Crystal record: RbKAs2F12 (P-1)

RbKAs2F12 was modelled from CsKAs2F12 (P-1; itself made from KAsF6 by substitution) by replacing Cs by Rb.

Our DFT code relaxed the cell in PBEsol, with our DFT code's soft PAW datasets, plane waves to 420 eV, Gaussian smearing of 0.02 eV. That geometry also served for the hybrid HSE06@PBE (GPAW). A copy was also relaxed with the machine-learned potential PET-MAD-S 1.6.

Computing times, on virtual CPUs of a shared Intel Xeon (Granite Rapids) server
Method | k-points | One run
PBEsol (our DFT code) | 5×5×3 | 2 min on 1 CPU
r2SCAN (our DFT code) | 5×5×3 | 3.7 min on 2 CPUs
HSE06@PBE (GPAW) | 3×3×2 | not given
PET-MAD-S 1.6 | n/a | under 1 s on 1 CPU
One run is the wall time to compute the 16-atom cell from scratch, at fixed geometry with those k-points, plus any analysis of its bands, orbitals and charges, which differs between methods.

The crystal is triclinic, P-1 (No. 2), with a = 5.000 Å, b = 5.003 Å, c = 10.028 Å, α = 98.0°, β = 97.8°, γ = 98.1°. Its sites are F 2i (0.736, 0.085, 0.1445), 2i (0.229, 0.281, 0.2189), 2i (0.084, 0.787, 0.1209), 2i (0.724, 0.067, 0.6325), 2i (0.218, 0.262, 0.7059), 2i (0.072, 0.767, 0.6090); K 1h (1/2, 1/2, 1/2); As 2i (0.005, 0.009, 0.2563); Rb 1e (1/2, 1/2, 0). As has 6 F at 1.75 Å.

Property | Method and value
Band gap (eV) | PBEsol gives 5.33, HSE06@PBE gives 7.78
Formation energy (eV/atom) | PBEsol gives −2.466, PET-MAD-S 1.6 gives −2.667
Volume per atom (Å³) | PBEsol gives 15.18, PET-MAD-S 1.6 gives 14.37
Bulk modulus (GPa) | PBEsol gives 12, PET-MAD-S 1.6 gives 20
Harmonic-mean electron mass (m_e) | PBEsol gives 0.881
Harmonic-mean hole mass (m_e) | PBEsol gives 5.35

In PBEsol the gap is direct; the valence edge is mainly F p; the conduction edge is mainly F p and As s.

At 0 K, PBEsol finds no imaginary vibration at the zone centre.